Relaxed structures: I2Br

In I2Br, a fraction x of the Br atoms was replaced by Cl. Every composition used one cell of 12 atoms with 4 of these sites, and the atoms and the lattice relaxed.

I2Br (P1), relaxed in r2SCAN+D3(BJ) (our DFT code):
12
Lattice="-4.3273 5.8406 0.5415 -4.7897 -5.7905 -0.501 0.9094 -2.7389 9.2296" pbc="T T T"
Br -3.676 -3.909 1.167
Br -3.445 1.906 1.688
I -2.279 -0.363 3.148
I -6.837 -0.338 3.168
Br -5.764 -2.45 4.129
Br -1.206 -2.476 4.109
I -3.8 -5.298 5.212
I -3.569 0.517 5.734
I -5.173 -4.511 7.591
I -4.942 1.304 8.112
I -3.926 -8.399 8.635
I -3.695 -2.583 9.156

I2Br (P1), relaxed in rVV10 (our DFT code):
12
Lattice="-4.25 5.6778 0.5604 -4.7284 -5.6439 -0.5518 0.9241 -2.6217 9.3583" pbc="T T T"
Br -3.588 -3.688 1.129
Br -3.348 1.973 1.685
I -2.183 -0.366 3.191
I -6.672 -0.349 3.196
Br -5.528 -2.512 4.125
Br -1.039 -2.529 4.12
I -3.762 -5.187 5.293
I -3.523 0.474 5.849
I -5.234 -4.318 7.665
I -4.995 1.343 8.221
I -3.885 -8.092 8.724
I -3.646 -2.431 9.28

I2Br (P1), relaxed in HSE06+D3(BJ) (our DFT code):
12
Lattice="-4.2337 5.6974 0.521 -4.6571 -5.6243 -0.5115 0.9251 -2.6713 9.1585" pbc="T T T"
Br -3.555 -3.739 1.117
Br -3.343 1.922 1.633
I -6.643 -0.353 3.112
I -2.198 -0.39 3.107
Br -1.154 -2.463 4.072
Br -5.6 -2.427 4.076
I -3.716 -5.179 5.2
I -3.504 0.482 5.716
I -5.037 -4.374 7.51
I -4.825 1.287 8.027
I -3.736 -8.104 8.553
I -3.524 -2.444 9.069

I2Br (P1), relaxed in PBEsol+D3(BJ) (SIESTA) (doubtful: it relaxed to a cell whose proportions differ from the given one's by over 8%):
12
Lattice="-3.9466 5.4324 0.5727 -4.4075 -5.4133 -0.5456 0.8387 -2.4899 9.2156" pbc="T T T"
Br -3.336 -3.424 1.136
Br -3.105 1.998 1.696
I -6.178 -0.356 3.134
I -2.001 -0.366 3.12
Br -5.075 -2.516 4.079
Br -0.898 -2.526 4.065
I -3.529 -5.036 5.212
I -3.298 0.387 5.771
I -4.994 -4.098 7.542
I -4.763 1.325 8.101
I -3.657 -7.672 8.602
I -3.427 -2.249 9.161

I8Br3Cl (P1), relaxed in r2SCAN+D3(BJ) (our DFT code):
12
Lattice="-4.3464 5.7962 0.5414 -4.8159 -5.75 -0.5006 0.9124 -2.7119 9.1559" pbc="T T T"
Cl -3.707 -3.998 1.141
Br -3.468 1.929 1.674
I -6.87 -0.336 3.112
I -2.296 -0.336 3.131
Br -5.75 -2.42 4.049
Br -1.217 -2.448 4.08
I -3.813 -5.26 5.155
I -3.587 0.536 5.702
I -5.196 -4.488 7.538
I -4.984 1.336 8.08
I -3.952 -8.345 8.606
I -3.725 -2.547 9.085

I8Br3Cl (P1), relaxed in rVV10 (our DFT code):
12
Lattice="-4.2655 5.639 0.5637 -4.7488 -5.6077 -0.555 0.9263 -2.5904 9.2696" pbc="T T T"
Cl -3.615 -3.766 1.081
Br -3.367 1.985 1.677
I -6.698 -0.333 3.131
I -2.195 -0.348 3.175
Br -5.521 -2.476 4.024
Br -1.037 -2.506 4.09
I -3.769 -5.135 5.218
I -3.534 0.479 5.822
I -5.259 -4.28 7.591
I -5.027 1.376 8.195
I -3.909 -8.026 8.672
I -3.674 -2.398 9.2

I8Br3Cl (P1), relaxed in HSE06+D3(BJ) (our DFT code):
12
Lattice="-4.2604 5.6495 0.5128 -4.6875 -5.5767 -0.5047 0.9316 -2.6551 9.0979" pbc="T T T"
Cl -3.579 -3.808 1.08
Br -3.369 1.932 1.625
I -6.682 -0.352 3.065
I -2.223 -0.376 3.095
Br -5.597 -2.404 3.998
Br -1.169 -2.447 4.05
I -3.737 -5.141 5.157
I -3.526 0.491 5.692
I -5.075 -4.346 7.464
I -4.865 1.311 8.002
I -3.754 -8.043 8.542
I -3.557 -2.423 9.015

I4BrCl (P1), relaxed in rVV10 (our DFT code):
12
Lattice="-4.3777 5.5202 0.5274 -4.7181 -5.3688 -0.5736 1.0246 -2.5434 9.3248" pbc="T T T"
Br -3.485 -3.556 1.251
Cl -3.399 1.886 1.641
I -2.211 -0.292 3.132
I -6.69 -0.322 3.163
Br -0.984 -2.411 4.007
Cl -5.594 -2.332 4.078
I -3.682 -4.985 5.263
I -3.552 0.513 5.767
I -5.239 -4.012 7.551
I -5.094 1.426 8.105
I -3.782 -7.77 8.727
I -3.609 -2.288 9.25

I4BrCl (P1), relaxed in HSE06+D3(BJ) (our DFT code):
12
Lattice="-4.3513 5.5524 0.5011 -4.6912 -5.4035 -0.528 0.9982 -2.5975 9.1064" pbc="T T T"
Br -3.509 -3.641 1.213
Cl -3.424 1.839 1.577
I -6.701 -0.345 3.086
I -2.248 -0.322 3.053
Br -1.118 -2.36 3.961
Cl -5.7 -2.272 4.048
I -3.685 -5.007 5.153
I -3.556 0.518 5.634
I -5.076 -4.138 7.413
I -4.935 1.338 7.927
I -3.702 -7.851 8.534
I -3.529 -2.33 9.027

I4BrCl (P1), relaxed in PBEsol+D3(BJ) (SIESTA):
12
Lattice="-4.0558 5.3286 0.5669 -4.3783 -5.1923 -0.5751 0.9141 -2.404 9.148" pbc="T T T"
Br -3.227 -3.319 1.236
Cl -3.124 1.919 1.66
I -6.19 -0.303 3.103
I -2.01 -0.295 3.076
Br -0.833 -2.429 3.951
Cl -5.153 -2.336 3.998
I -3.459 -4.838 5.157
I -3.32 0.424 5.706
I -4.995 -3.793 7.403
I -4.86 1.436 7.986
I -3.567 -7.393 8.556
I -3.389 -2.096 9.105

I8BrCl3 (P1), relaxed in r2SCAN+D3(BJ) (our DFT code):
12
Lattice="-4.5093 5.6241 0.4844 -4.8329 -5.4519 -0.4915 1.0154 -2.6768 9.1494" pbc="T T T"
I -4.858 -5.356 -0.473
Cl -3.593 -3.847 1.305
Cl -3.548 1.835 1.648
I -6.932 -0.325 3.101
I -2.36 -0.29 3.064
Br -1.189 -2.357 3.963
Cl -5.855 -2.258 4.039
I -3.764 -5.074 5.152
I -3.657 0.556 5.615
I -5.256 -4.212 7.452
I -5.111 1.395 7.969
I -3.725 -2.442 9.09

I8BrCl3 (P1), relaxed in rVV10 (our DFT code):
12
Lattice="-4.438 5.4879 0.5185 -4.7275 -5.2932 -0.5647 1.0435 -2.528 9.2299" pbc="T T T"
I -4.812 -5.156 -0.54
Cl -3.473 -3.62 1.253
Cl -3.422 1.912 1.639
I -6.738 -0.284 3.1
I -2.239 -0.269 3.1
Br -0.997 -2.382 3.953
Cl -5.604 -2.269 3.982
I -3.676 -4.923 5.195
I -3.582 0.531 5.714
I -5.273 -3.955 7.467
I -5.152 1.483 8.053
I -3.644 -2.242 9.162

I8BrCl3 (P1), relaxed in HSE06+D3(BJ) (our DFT code):
12
Lattice="-4.4485 5.502 0.4767 -4.7363 -5.3056 -0.5149 1.0373 -2.592 9.0257" pbc="T T T"
Cl -3.506 -3.695 1.218
Cl -3.485 1.858 1.565
I -6.791 -0.317 3.025
I -2.304 -0.294 3.019
Br -1.147 -2.322 3.912
Cl -5.737 -2.213 3.969
I -3.703 -4.947 5.094
I -3.614 0.546 5.574
I -5.143 -4.089 7.335
I -5.019 1.389 7.866
I -3.691 -7.758 8.521
I -3.586 -2.302 8.943

I2Cl (P1), relaxed in r2SCAN+D3(BJ) (our DFT code):
12
Lattice="-4.6051 5.4984 0.4464 -4.8078 -5.2288 -0.4893 1.0899 -2.6519 9.2102" pbc="T T T"
Cl -3.582 -3.642 1.322
Cl -3.481 1.721 1.789
I -2.297 -0.361 3.099
I -7.004 -0.226 3.078
Cl -1.177 -2.281 4.011
Cl -5.883 -2.146 3.99
I -3.737 -4.87 5.15
I -3.636 0.494 5.618
I -5.265 -3.966 7.432
I -5.164 1.398 7.9
I -3.769 -7.77 8.721
I -3.668 -2.407 9.189

I2Cl (P1), relaxed in rVV10 (our DFT code):
12
Lattice="-4.5486 5.3802 0.5014 -4.6863 -5.0606 -0.593 1.1364 -2.4567 9.2585" pbc="T T T"
Cl -3.451 -3.406 1.233
Cl -3.382 1.814 1.781
I -2.18 -0.295 3.117
I -6.797 -0.135 3.071
Cl -5.598 -2.094 3.925
Cl -0.981 -2.254 3.971
I -3.615 -4.693 5.158
I -3.546 0.528 5.705
I -5.258 -3.686 7.416
I -5.189 1.535 7.963
I -3.659 -7.385 8.668
I -3.59 -2.165 9.215

I2Cl (P1), relaxed in HSE06+D3(BJ) (our DFT code):
12
Lattice="-4.5751 5.3896 0.4501 -4.7412 -5.0928 -0.5313 1.1277 -2.5422 9.0436" pbc="T T T"
Cl -3.531 -3.501 1.206
Cl -3.448 1.74 1.697
I -2.253 -0.339 3.029
I -6.911 -0.191 2.988
Cl -1.138 -2.212 3.949
Cl -5.796 -2.064 3.908
I -3.686 -4.727 5.05
I -3.603 0.514 5.541
I -5.168 -3.84 7.283
I -5.085 1.401 7.774
I -3.637 -7.5 8.499
I -3.553 -2.258 8.99

I2Cl (P1), relaxed in PBEsol+D3(BJ) (SIESTA):
12
Lattice="-4.2179 5.2421 0.5638 -4.3316 -4.9261 -0.6024 1.0094 -2.3086 9.0403" pbc="T T T"
Cl -3.164 -3.204 1.212
Cl -3.107 1.88 1.795
I -1.991 -0.268 3.047
I -6.266 -0.11 3.028
Cl -5.132 -2.11 3.842
Cl -0.857 -2.268 3.861
I -3.385 -4.59 5.047
I -3.328 0.494 5.63
I -5.015 -3.484 7.245
I -0.74 -3.642 7.264
I -3.436 -7.04 8.447
I -3.379 -1.956 9.03
